Relaxed structures: ZrSnHf2Si2O12

A uniaxial stress strained ZrSnHf2Si2O12 along [010]. Positive strain is tensile. Indices refer to the conventional cell of the ordered crystal (C2). The atoms and the rest of the lattice relaxed, so that the only stress is the imposed one.

ZrSnHf2Si2O12 (C2), -1% uniaxial strain along [010], relaxed in LDA (VASP):
{"group": "C2", "cell": {"a": 11.277, "b": 12.509, "c": 5.938, "beta": 121.29}, "sites": [["Hf", "2a", 0, 0.4162, 0], ["Hf", "2a", 0, 0.9277, 0], ["O", "4c", 0.0494, 0.3264, 0.801], ["O", "4c", 0.0553, 0.8393, 0.8053], ["O", "4c", 0.1496, 0.0162, 0.2502], ["O", "4c", 0.1527, 0.5033, 0.246], ["O", "4c", 0.1531, 0.6625, 0.541], ["O", "4c", 0.1609, 0.1521, 0.6071], ["Si", "4c", 0.2497, 0.5841, 0.4857], ["Sn", "2b", 0, 0.2389, 0.5], ["Zr", "2b", 0, 0.7493, 0.5]]}

ZrSnHf2Si2O12 (C2), -2% uniaxial strain along [010], relaxed in LDA (VASP):
{"group": "C2", "cell": {"a": 11.328, "b": 12.383, "c": 5.972, "beta": 121.41}, "sites": [["Hf", "2a", 0, 0.4156, 0], ["Hf", "2a", 0, 0.9275, 0], ["O", "4c", 0.0497, 0.3258, 0.8019], ["O", "4c", 0.0556, 0.8394, 0.8057], ["O", "4c", 0.1494, 0.0163, 0.2506], ["O", "4c", 0.1527, 0.5028, 0.2469], ["O", "4c", 0.1531, 0.663, 0.5407], ["O", "4c", 0.1616, 0.1528, 0.6073], ["Si", "4c", 0.2496, 0.5842, 0.4857], ["Sn", "2b", 0, 0.2388, 0.5], ["Zr", "2b", 0, 0.7497, 0.5]]}

ZrSnHf2Si2O12 (C2), -3% uniaxial strain along [010], relaxed in LDA (VASP):
{"group": "C2", "cell": {"a": 11.378, "b": 12.257, "c": 6.004, "beta": 121.51}, "sites": [["Hf", "2a", 0, 0.4151, 0], ["Hf", "2a", 0, 0.9273, 0], ["O", "4c", 0.05, 0.3252, 0.8027], ["O", "4c", 0.0559, 0.8394, 0.8062], ["O", "4c", 0.1493, 0.0163, 0.251], ["O", "4c", 0.1528, 0.5023, 0.2476], ["O", "4c", 0.1531, 0.6634, 0.5405], ["O", "4c", 0.1621, 0.1535, 0.607], ["Si", "4c", 0.2495, 0.5844, 0.4857], ["Sn", "2b", 0, 0.2388, 0.5], ["Zr", "2b", 0, 0.75, 0.5]]}

ZrSnHf2Si2O12 (C2), -3% uniaxial strain along [010], other dimensions held, relaxed in LDA (VASP):
{"group": "C2", "cell": {"a": 11.224, "b": 12.257, "c": 5.904, "beta": 121.17}, "sites": [["Hf", "2a", 0, 0.4112, 0], ["Hf", "2a", 0, 0.9312, 0], ["O", "4c", 0.0545, 0.321, 0.8069], ["O", "4c", 0.0611, 0.8439, 0.8095], ["O", "4c", 0.1496, 0.0217, 0.2459], ["O", "4c", 0.1522, 0.498, 0.2525], ["O", "4c", 0.1524, 0.6678, 0.53], ["O", "4c", 0.1641, 0.1477, 0.6261], ["Si", "4c", 0.2482, 0.5845, 0.4807], ["Sn", "2b", 0, 0.2343, 0.5], ["Zr", "2b", 0, 0.7537, 0.5]]}
